Relaxed structures: CrZn4

The outermost plane of Zn on both faces of a (110) film of CrZn4 was replaced by Cu, Ag or Cd. The film has 15 atoms in its cell. They relaxed, at the in-plane lattice that an earlier step gave it.

A (110) film of CrZn4, about 13 Å thick ({210} on the underlying cubic axes), spin-polarized, relaxed in PBEsol:
15
Lattice="3.9138 0 0 -1.9569 4.2082 0 0 0 24.6878" pbc="T T F"
Zn 0 0.767 6.669
Zn 1.957 2.419 7.227
Cr 0 4.087 8.061
Zn 0 1.599 9.089
Zn 1.957 3.338 9.762
Zn 1.957 0.849 10.705
Zn 0 2.573 11.492
Cr 0 0 12.344
Zn 1.957 1.635 13.196
Zn 0 3.359 13.983
Zn 0 0.87 14.926
Zn 1.957 2.609 15.599
Cr 1.957 0.121 16.627
Zn 0 1.789 17.461
Zn 1.957 3.441 18.019

A (110) film of CrZn4, about 13 Å thick ({210} on the underlying cubic axes), spin-polarized, relaxed in r2SCAN:
15
Lattice="3.9138 0 0 -1.9569 4.2082 0 0 0 24.6878" pbc="T T F"
Zn 0 0.875 6.568
Zn 1.957 2.496 7.103
Cr 0 4.129 7.947
Zn 0 1.632 9.035
Zn 1.957 3.364 9.708
Zn 1.957 0.886 10.676
Zn 0 2.584 11.458
Cr 0 0 12.344
Zn 1.957 1.624 13.23
Zn 0 3.322 14.012
Zn 0 0.845 14.98
Zn 1.957 2.576 15.653
Cr 1.957 0.079 16.741
Zn 0 1.712 17.585
Zn 1.957 3.333 18.12

A (110) film of CrZn4, about 13 Å thick ({210} on the underlying cubic axes), with Cu for the outermost Zn, spin-polarized, relaxed in PBEsol:
15
Lattice="3.9138 0 0 -1.9569 4.2082 0 0 0 24.3509" pbc="T T F"
Cu 0 0.891 6.606
Zn 1.957 2.519 6.959
Cr 0 4.153 7.899
Zn 0 1.632 8.905
Zn 1.957 3.326 9.589
Zn 1.957 0.834 10.519
Zn 0 2.562 11.35
Cr 0 0 12.175
Zn 1.957 1.646 13.001
Zn 0 3.375 13.832
Zn 0 0.882 14.762
Zn 1.957 2.576 15.446
Cr 1.957 0.055 16.452
Zn 0 1.689 17.392
Cu 1.957 3.317 17.745

A (110) film of CrZn4, about 13 Å thick ({210} on the underlying cubic axes), with Cu for the outermost Zn, spin-polarized, relaxed in r2SCAN:
15
Lattice="3.9138 0 0 -1.9569 4.2082 0 0 0 24.3509" pbc="T T F"
Cu 0 1.027 6.468
Zn 1.957 2.611 6.782
Cr 0 4.188 7.759
Zn 0 1.649 8.824
Zn 1.957 3.33 9.509
Zn 1.957 0.856 10.472
Zn 0 2.567 11.31
Cr 0 0 12.175
Zn 1.957 1.641 13.041
Zn 0 3.352 13.879
Zn 0 0.879 14.842
Zn 1.957 2.56 15.527
Cr 1.957 0.02 16.592
Zn 0 1.597 17.569
Cu 1.957 3.181 17.883

A (110) film of CrZn4, about 13 Å thick ({210} on the underlying cubic axes), with Ag for the outermost Zn, spin-polarized, relaxed in PBEsol:
15
Lattice="3.9138 0 0 -1.9569 4.2082 0 0 0 24.3509" pbc="T T F"
Ag 0 0.999 6.287
Zn 1.957 2.623 6.997
Cr 1.957 0.001 7.916
Zn 0 1.664 8.864
Zn 1.957 3.362 9.586
Zn 1.957 0.868 10.523
Zn 0 2.578 11.333
Cr 0 0 12.175
Zn 1.957 1.63 13.018
Zn 0 3.34 13.828
Zn 0 0.846 14.764
Zn 1.957 2.545 15.487
Cr 0 4.208 16.435
Zn 0 1.585 17.354
Ag 1.957 3.209 18.064

A (110) film of CrZn4, about 13 Å thick ({210} on the underlying cubic axes), with Ag for the outermost Zn, spin-polarized, relaxed in r2SCAN:
15
Lattice="3.9138 0 0 -1.9569 4.2082 0 0 0 24.3509" pbc="T T F"
Ag 0 1.053 6.143
Zn 1.957 2.665 6.867
Cr 1.957 0.03 7.803
Zn 0 1.681 8.792
Zn 1.957 3.365 9.515
Zn 1.957 0.893 10.485
Zn 0 2.586 11.294
Cr 0 0 12.175
Zn 1.957 1.622 13.056
Zn 0 3.315 13.866
Zn 0 0.844 14.835
Zn 1.957 2.527 15.558
Cr 0 4.178 16.547
Zn 0 1.544 17.484
Ag 1.957 3.155 18.207

A (110) film of CrZn4, about 13 Å thick ({210} on the underlying cubic axes), with Cd for the outermost Zn, spin-polarized, relaxed in PBEsol:
15
Lattice="3.9138 0 0 -1.9569 4.2082 0 0 0 24.3509" pbc="T T F"
Cd 0 0.792 6.193
Zn 1.957 2.446 7.152
Cr 0 4.097 7.925
Zn 0 1.586 8.9
Zn 1.957 3.345 9.616
Zn 1.957 0.857 10.546
Zn 0 2.572 11.316
Cr 0 0 12.175
Zn 1.957 1.636 13.034
Zn 0 3.352 13.805
Zn 0 0.863 14.734
Zn 1.957 2.622 15.45
Cr 1.957 0.112 16.426
Zn 0 1.762 17.199
Cd 1.957 3.416 18.158

A (110) film of CrZn4, about 13 Å thick ({210} on the underlying cubic axes), with Cd for the outermost Zn, spin-polarized, relaxed in r2SCAN:
15
Lattice="3.9138 0 0 -1.9569 4.2082 0 0 0 24.3509" pbc="T T F"
Cd 0 0.871 6.058
Zn 1.957 2.51 7.05
Cr 0 4.145 7.821
Zn 0 1.623 8.839
Zn 1.957 3.369 9.559
Zn 1.957 0.899 10.519
Zn 0 2.586 11.279
Cr 0 0 12.175
Zn 1.957 1.622 13.072
Zn 0 3.309 13.832
Zn 0 0.839 14.792
Zn 1.957 2.585 15.512
Cr 1.957 0.063 16.53
Zn 0 1.698 17.301
Cd 1.957 3.337 18.293
